Relaxed structures: YCdAl

In YCdAl, a fraction x of the Al atoms was replaced by Ga. Every composition used one cell of 12 atoms with 4 of these sites, and the atoms and the lattice relaxed.

YCdAl (Cmcm), relaxed in r2SCAN (VASP):
{"group": "Cmcm", "cell": {"a": 4.669, "b": 8.111, "c": 7.242}, "sites": [["Al", "4c", 0, 0.3335, 0.75], ["Cd", "4c", 0, 0.3334, 0.25], ["Y", "4a", 0, 0, 0]]}

YCdAl (Cmcm), relaxed in PBEsol (VASP):
{"group": "Cmcm", "cell": {"a": 4.649, "b": 8.076, "c": 7.064}, "sites": [["Al", "4c", 0, 0.3335, 0.75], ["Cd", "4c", 0, 0.3335, 0.25], ["Y", "4a", 0, 0, 0]]}

Y4Cd4Al3Ga (Imm2), unstable to distortion according to a learned potential, relaxed in PBEsol (VASP):
{"group": "Imm2", "cell": {"a": 4.632, "b": 14.155, "c": 8.046}, "sites": [["Al", "2a", 0, 0, 0.6678], ["Al", "4d", 0, 0.2517, 0.3335], ["Cd", "2a", 0, 0, 0.3344], ["Cd", "2b", 0, 0.5, 0.3326], ["Cd", "4d", 0, 0.245, 0.6666], ["Ga", "2b", 0, 0.5, 0.6651], ["Y", "4d", 0, 0.1245, 0.0046], ["Y", "4d", 0, 0.3752, 0.9953]]}

Y2Cd2AlGa (Amm2), relaxed in r2SCAN (VASP):
{"group": "Amm2", "cell": {"a": 7.275, "b": 4.635, "c": 8.049}, "sites": [["Al", "2a", 0, 0, 0.6666], ["Cd", "2a", 0, 0, 0.3334], ["Cd", "2b", 0.5, 0, 0.6666], ["Ga", "2b", 0.5, 0, 0.3334], ["Y", "4c", 0.2513, 0, 0]]}

Y2Cd2AlGa (Amm2), relaxed in PBEsol (VASP):
{"group": "Amm2", "cell": {"a": 7.09, "b": 4.615, "c": 8.016}, "sites": [["Al", "2a", 0, 0, 0.6665], ["Cd", "2a", 0, 0, 0.3334], ["Cd", "2b", 0.5, 0, 0.6666], ["Ga", "2b", 0.5, 0, 0.3336], ["Y", "4c", 0.2515, 0, 0]]}

Y4Cd4AlGa3 (Imm2), unstable to distortion according to a learned potential, relaxed in PBEsol (VASP):
{"group": "Imm2", "cell": {"a": 4.596, "b": 14.206, "c": 7.986}, "sites": [["Al", "2a", 0, 0, 0.6679], ["Cd", "2a", 0, 0, 0.334], ["Cd", "2b", 0, 0.5, 0.3327], ["Cd", "4d", 0, 0.2424, 0.667], ["Ga", "2b", 0, 0.5, 0.6646], ["Ga", "4d", 0, 0.25, 0.3338], ["Y", "4d", 0, 0.1256, 0.0057], ["Y", "4d", 0, 0.3748, 0.9939]]}

YCdGa (Cmcm), relaxed in r2SCAN (VASP):
{"group": "Cmcm", "cell": {"a": 4.602, "b": 7.986, "c": 7.299}, "sites": [["Cd", "4c", 0, 0.3334, 0.25], ["Ga", "4c", 0, 0.3333, 0.75], ["Y", "4a", 0, 0, 0]]}

YCdGa (Cmcm), relaxed in PBEsol (VASP):
{"group": "Cmcm", "cell": {"a": 4.58, "b": 7.953, "c": 7.112}, "sites": [["Cd", "4c", 0, 0.3333, 0.25], ["Ga", "4c", 0, 0.3336, 0.75], ["Y", "4a", 0, 0, 0]]}
